Computed properties of NbIrP (P-62m)

This crystal was built from ZrIrP (P-62m) by replacing Zr by Nb.

PBEsol: plane-wave DFT, gave the structure
r2SCAN: meta-GGA DFT, relaxed for itself

Computing times, on virtual CPUs of a shared AMD EPYC server
Method | k-points | One run
PBEsol | 6×6×8 | 38 s on 1 CPU
r2SCAN | 6×6×8 | 70 s on 1 CPU
HSE06 | 6×6×8 | 98 s on 6 CPUs
PBEsol+DMFT (w2dynamics) | 12×8×8 | not given
One run is the wall time to compute the 9-atom cell from scratch, at fixed geometry with those k-points, plus any analysis of its bands, orbitals and charges, which differs between methods. DMFT's k-points and times are for primitive cells, which can have fewer atoms, and one run covers its bands and all the iterations of its loop.

The formation energy's elemental references include orthorhombic P. The resistivity is only the part that phonons cause in a perfect, ordered crystal, by the Boltzmann equation with harmonic phonons and no thermal expansion. In tests, half of 74 compounds measured 1.1 to 2 times r2SCAN's value, or 1.2 to 2.1 times PBEsol's, in part from their defects. A quarter measured more, carbides often several times as much, and a few about a third less than was computed. Spin-orbit coupling is left out, and can matter with Ir: in tests with Ta, W, Re, Ir and Pt, leaving it out put the resistivity 4 to 36% low. With a mean free path under about 3 nm a real metal's resistivity begins to saturate. That is left out, and may be why PBEsol puts titanium's and vanadium's about 25% high. Vanadium's is 60% high in r2SCAN, which makes its coupling too strong. The mean over directions is the inverse of the mean conductivity, and is near a polycrystal's value.

data_NbIrP
_symmetry_space_group_name_H-M 'P-62m'
_symmetry_Int_Tables_number 189
_cell_length_a 6.193
_cell_length_b 6.193
_cell_length_c 3.867
_cell_angle_alpha 90
_cell_angle_beta 90
_cell_angle_gamma 120
loop_
_atom_site_label
_atom_site_fract_x
_atom_site_fract_y
_atom_site_fract_z
P1 0 0 0
P2 0.3333 0.6667 0.5
Nb1 0 0.4014 0
Ir1 0 0.7342 0.5

Property | PBEsol | r2SCAN
Formation energy (eV/atom) | −0.841 | −0.828
Volume per atom (Å³) | 14.27 | 14.51
Resistivity from phonons at 300 K (mean over directions), in μΩ cm | n/a | 206
Bulk modulus (GPa) | 264 | n/a

It has no band gap in PBEsol, and the states at the Fermi level are mainly Nb d and Ir d. It has none in HSE06 either. Dynamical mean-field theory (PBEsol+DMFT in w2dynamics; U = 3 eV and J = 0.48 eV on Nb d; a static U of 2 eV on P p) describes the paramagnet at 600 K. Such results depend on U and J, and some true Mott insulators stay metals. The paramagnet is a Fermi liquid. It has a mass enhancement of 1.1 and no large unscreened d moment.

At 0 K, PBEsol finds no imaginary vibration in a supercell of 108 atoms.